Relaxed structures: LiTl2FeF6

One point defect at a time was put into LiTl2FeF6: F interstitial; He interstitial. The perfect cell has 30 atoms. Its lattice was held, and the atoms relaxed.

LiTl2FeF6 (Fm-3m), spin-polarized, relaxed in HSE06:
{"group": "Fm-3m", "cell": {"a": 8.345}, "sites": [["F", "24e", 0, 0, 0.2654], ["Fe", "4b", 0, 0, 0.5], ["Li", "4a", 0, 0, 0], ["Tl", "8c", 0.25, 0.25, 0.25]]}

A neutral F interstitial in LiTl2FeF6 (Fm-3m), 30-atom cell, spin-polarized, relaxed in HSE06:
31
Lattice="4.1723 0 4.1723 4.1723 0 -4.1723 0 12.5169 -4.1723" pbc="T T T"
F 4.209 8.427 -6.41
F 4.118 12.395 -6.128
F 4.104 6.238 -4.305
F 4.059 2.258 -4.218
Li 4.032 8.291 -4.186
F 2.038 8.414 -4.194
F 6.473 8.411 -4.193
F 4.205 10.492 -4.179
Fe 4.205 12.412 -4.198
Fe 4.13 4.273 -4.136
F 2.234 12.462 -4.083
Li 0.327 12.244 -3.885
F 3.958 4.634 -2.249
Tl 6.335 6.256 -2.221
F 4.265 12.372 -2.219
Tl 1.992 6.299 -2.07
Tl 6.287 10.353 -2.131
Tl 2.252 2.095 -2.044
F 4.222 8.405 -1.985
Tl 2.171 10.325 -2.016
Tl 6.952 1.877 -1.943
F 4.936 2.503 -1.869
Li 4.595 3.824 -0.599
F 6.116 0.052 -0.088
F 1.841 4.195 0.026
F 6.337 4.17 -0.003
F 4.247 6.489 -0.015
Fe 4.247 8.375 -0.024
F 4.26 10.356 0.002
F 4.052 1.853 0.273
F 4.057 4.122 2.276

A neutral F interstitial in LiTl2FeF6 (Fm-3m), 30-atom cell, spin-polarized, relaxed in PBEsol:
31
Lattice="4.1053 0 4.1053 4.1053 0 -4.1053 0 12.3158 -4.1053" pbc="T T T"
F 4.105 8.302 -6.278
F 4.003 12.186 -6.076
F 4.054 2.104 -4.185
F 4.104 6.126 -4.246
Li 4.111 8.184 -4.121
F 1.989 8.267 -4.138
F 6.271 8.253 -4.123
F 4.154 10.296 -4.108
Fe 4.155 12.232 -4.14
Fe 4.137 4.156 -4.046
Li 0.213 12.189 -3.909
F 3.928 4.596 -2.168
Tl 6.241 6.145 -2.119
Tl 1.972 6.213 -2.075
Tl 6.183 10.19 -2.068
F 4.202 12.253 -2.133
Tl 2.215 2.05 -2.019
F 4.12 8.229 -1.991
Tl 2.103 10.187 -2.047
Tl 6.838 1.862 -1.921
F 4.828 2.443 -1.857
Li 4.431 3.784 -0.475
F 6.082 0.14 -0.163
F 1.923 4.037 0.039
F 6.265 4.021 0.002
F 4.134 6.332 0.011
Fe 4.132 8.233 -0.033
F 4.136 10.21 -0.025
F 2.179 0.021 0.169
F 3.987 1.886 0.291
F 4.016 3.983 2.213

A neutral He interstitial in LiTl2FeF6 (Fm-3m), 30-atom cell, spin-polarized, relaxed in HSE06:
{"group": "C2/m", "cell": {"a": 8.345, "b": 8.345, "c": 13.194, "beta": 108.43}, "sites": [["F", "4h", 0, 0.2668, 0.5], ["F", "4i", 0.0698, 0, 0.1778], ["F", "4i", 0.0766, 0.5, 0.6562], ["F", "4i", 0.0842, 0, 0.6664], ["F", "4i", 0.1026, 0.5, 0.1817], ["F", "4i", 0.2299, 0, 0.9765], ["F", "4i", 0.2334, 0.5, 0.5005], ["F", "8j", 0.164, 0.235, 0.8249], ["Fe", "2d", 0, 0.5, 0.5], ["Fe", "4i", 0.1657, 0, 0.8227], ["He", "2b", 0, 0.5, 0], ["Li", "2c", 0, 0, 0.5], ["Li", "4i", 0.1294, 0.5, 0.8093], ["Tl", "4g", 0, 0.2113, 0], ["Tl", "8j", 0.1702, 0.246, 0.3373]]}

A neutral He interstitial in LiTl2FeF6 (Fm-3m), 30-atom cell, spin-polarized, relaxed in PBEsol:
{"group": "C2/m", "cell": {"a": 8.211, "b": 8.211, "c": 12.982, "beta": 108.43}, "sites": [["F", "4h", 0, 0.262, 0.5], ["F", "4i", 0.0754, 0, 0.1745], ["F", "4i", 0.0797, 0.5, 0.6586], ["F", "4i", 0.082, 0, 0.6678], ["F", "4i", 0.1001, 0.5, 0.1801], ["F", "4i", 0.2324, 0, 0.9843], ["F", "4i", 0.2376, 0.5, 0.4995], ["F", "8j", 0.1651, 0.2388, 0.8291], ["Fe", "2d", 0, 0.5, 0.5], ["Fe", "4i", 0.1672, 0, 0.8262], ["He", "2b", 0, 0.5, 0], ["Li", "2c", 0, 0, 0.5], ["Li", "4i", 0.1492, 0.5, 0.8193], ["Tl", "4g", 0, 0.2131, 0], ["Tl", "8j", 0.1683, 0.2482, 0.3362]]}

A neutral He interstitial in LiTl2FeF6 (Fm-3m), 30-atom cell, spin-polarized, relaxed in r2SCAN:
{"group": "C2/m", "cell": {"a": 8.236, "b": 8.236, "c": 13.022, "beta": 108.43}, "sites": [["F", "4h", 0, 0.263, 0.5], ["F", "4i", 0.0736, 0, 0.1747], ["F", "4i", 0.079, 0.5, 0.6582], ["F", "4i", 0.0834, 0, 0.668], ["F", "4i", 0.0998, 0.5, 0.1793], ["F", "4i", 0.2329, 0, 0.9833], ["F", "4i", 0.2368, 0.5, 0.4997], ["F", "8j", 0.1655, 0.238, 0.8287], ["Fe", "2d", 0, 0.5, 0.5], ["Fe", "4i", 0.1674, 0, 0.8261], ["He", "2b", 0, 0.5, 0], ["Li", "2c", 0, 0, 0.5], ["Li", "4i", 0.1472, 0.5, 0.8185], ["Tl", "4g", 0, 0.2144, 0], ["Tl", "8j", 0.1682, 0.248, 0.3363]]}
